Crystal record: Pb6C5Ge (Pmm2)

This crystal was modelled from Si6C5Ge (Pmm2; itself made from SiC by substitution) by replacing Si by Pb.

How was it computed?
VASP relaxed the cell in r2SCAN, with PBE PAW potentials (C, Ge_d, Pb_d), a 520 eV cutoff, Gaussian smearing of 0.1 eV. A copy was also relaxed with PBEsol (GPAW) and the machine-learned potential PET-OMAD-S.

Computing times, on virtual CPUs of a shared server
Method | k-points | One run
r2SCAN (VASP) | 8×3×6 | not given
r2SCAN (GPAW) | 8×3×6 | 4.8 min on 8 CPUs
PBEsol (GPAW) | 8×3×6 | 3 min on 4 CPUs
SCAN (GPAW) | 8×3×6 | 6.1 min on 8 CPUs
PET-OMAD-S | n/a | under 1 s on 1 CPU
One run is the wall time to compute the 12-atom cell from scratch, at fixed geometry with those k-points, plus any analysis of its bands, orbitals and charges, which differs between methods.

The density of states is a broadened average over interpolated bands, and can be 20% or more from the value at the Fermi level itself. The formation energy's elemental references include diamond-cubic C.

Where are the atoms?
data_Pb6C5Ge
_symmetry_space_group_name_H-M 'Pmm2'
_symmetry_Int_Tables_number 25
_cell_length_a 3.814
_cell_length_b 11.751
_cell_length_c 5.512
_cell_angle_alpha 90
_cell_angle_beta 90
_cell_angle_gamma 90
loop_
_atom_site_label
_atom_site_fract_x
_atom_site_fract_y
_atom_site_fract_z
C1 0 0.3453 0.9962
C2 0.5 0.183 0.5002
C3 0.5 0.5 0.4932
Pb1 0.5 0.3402 0.2381
Pb2 0 0.1929 0.7389
Pb3 0.5 0 0.3281
Pb4 0 0.5 0.7388
Ge1 0 0 0.993

What is known of its stability?
At 0 K, PET-OMAD-S finds no imaginary vibration in a supercell of 48 atoms. In r2SCAN it is unstable against its elements.

What does the calculation predict?
Property | Method and value
Formation energy (eV/atom) | r2SCAN gives 1.238, PBEsol gives 1.298, PET-OMAD-S gives 1.338
Volume per atom (Å³) | r2SCAN gives 20.58, PBEsol gives 20.07, PET-OMAD-S gives 20.07
Bulk modulus (GPa) | PET-OMAD-S gives 79
Density of states within 0.4 eV of E_F (states/eV per atom) | r2SCAN gives 0.11, PBEsol gives 0.12

It has no band gap in r2SCAN.